Relaxed structures: PtCuAl4

The amount of In in PtCuAl4 was varied, by putting it in place of one Al atom in cells of 24 and 6 atoms. In each cell the atoms and the lattice relaxed.

In substituting for Al in PtCuAl4 (I422), 6.25% In, relaxed in PBE (GPAW):
24
Lattice="6.2119 0.0592 -5.0616 -6.1568 -0.0042 -4.9958 0.0042 6.1568 4.9958" pbc="T T T"
Al 2.173 0.976 -6.27
Al -0.905 2.135 -6.251
Pt 3.124 3.121 -5.075
Cu 0.041 6.154 -5.055
Pt -2.981 3.132 -5.048
Al -2.101 0.974 -3.785
Al 4.068 0.986 -3.811
Al 1.029 2.121 -3.788
In -5.294 2.227 -3.755
Al -0.881 4.031 -3.788
Al 2.176 5.251 -3.791
Cu 3.131 3.105 -2.557
Pt 0.028 0.025 -2.501
Cu -3.005 3.109 -2.521
Pt 0.017 6.13 -2.528
Al 2.173 0.976 -1.306
Al -0.959 2.121 -1.286
Al 1.015 4.054 -1.325
Al -2.094 5.208 -1.279
Al 4.099 5.247 -1.301
Al -5.184 4.049 -1.229
Cu 0.048 6.175 -0.023
Al -1.116 4.21 1.241
Al 2.167 5.238 1.23

In substituting for Al in PtCuAl4 (I422), 25% In, relaxed in PBE (GPAW):
6
Lattice="-3.1313 3.0462 2.5657 3.0462 -3.1313 2.5657 3.2474 3.2474 -2.6683" pbc="T T T"
Al 4.149 1.014 1.177
In 0.931 2.231 1.232
Al -1.026 4.189 1.232
Al 2.148 -0.987 1.286
Pt 0.013 -0.098 2.566
Cu -3.064 2.979 2.566
